Relaxed structures: InGaO3

The amount of F in InGaO3 was varied, by putting it in place of one O atom (site 3 of 3) in cells of 20 and 10 atoms. In each cell the atoms and the lattice relaxed.

InGaO3 (C2/m), relaxed in PBEsol (Quantum ESPRESSO):
{"group": "C2/m", "cell": {"a": 12.973, "b": 3.227, "c": 6.008, "beta": 101.84}, "sites": [["Ga", "4i", 0.0902, 0, 0.7933], ["In", "4i", 0.1537, 0.5, 0.3118], ["O", "4i", 0.0156, 0.5, 0.7477], ["O", "4i", 0.1603, 0, 0.0909], ["O", "4i", 0.1712, 0, 0.5684]]}

F substituting for O (site 3 of 3) in InGaO3 (C2/m), 8.33% F, relaxed in PBEsol (Quantum ESPRESSO):
20
Lattice="-0.0003 -6.5132 -0.0012 6.5466 1.6286 0.1199 -1.366 -3.2555 5.9119" pbc="T T T"
F 2.026 0.005 0.453
O 1.963 -3.261 0.594
Ga 5.084 -4.884 1.336
Ga 5.097 -1.629 1.321
O 6.02 -3.263 1.62
O 6.027 0.007 1.612
In 1.574 -4.844 1.944
In 1.584 -1.669 1.936
O 3.693 -4.894 2.621
O 3.712 -1.619 2.621
O 1.452 -6.516 3.363
O 1.481 -3.252 3.437
In 3.575 -6.509 4.164
In 3.607 -3.26 4.174
O -0.833 -8.126 4.457
O -0.815 -4.896 4.459
Ga -0.001 -3.249 4.537
Ga 0.12 -6.517 4.725
O 3.229 -8.143 5.466
O 3.208 -4.882 5.466

F substituting for O (site 3 of 3) in InGaO3 (C2/m), 16.7% F, relaxed in PBEsol (Quantum ESPRESSO):
10
Lattice="0 3.2525 0 -1.4109 0 6.0286 6.6174 -1.6262 0.0891" pbc="T T T"
F 2.15 0 0.376
Ga 5.094 1.626 1.343
O 6.026 0 1.644
In 1.546 1.626 2.015
O 3.726 1.626 2.681
O 1.471 0 3.503
In 3.598 0 4.245
O -0.873 1.626 4.571
Ga 0.015 0 4.651
O 3.28 1.626 5.56
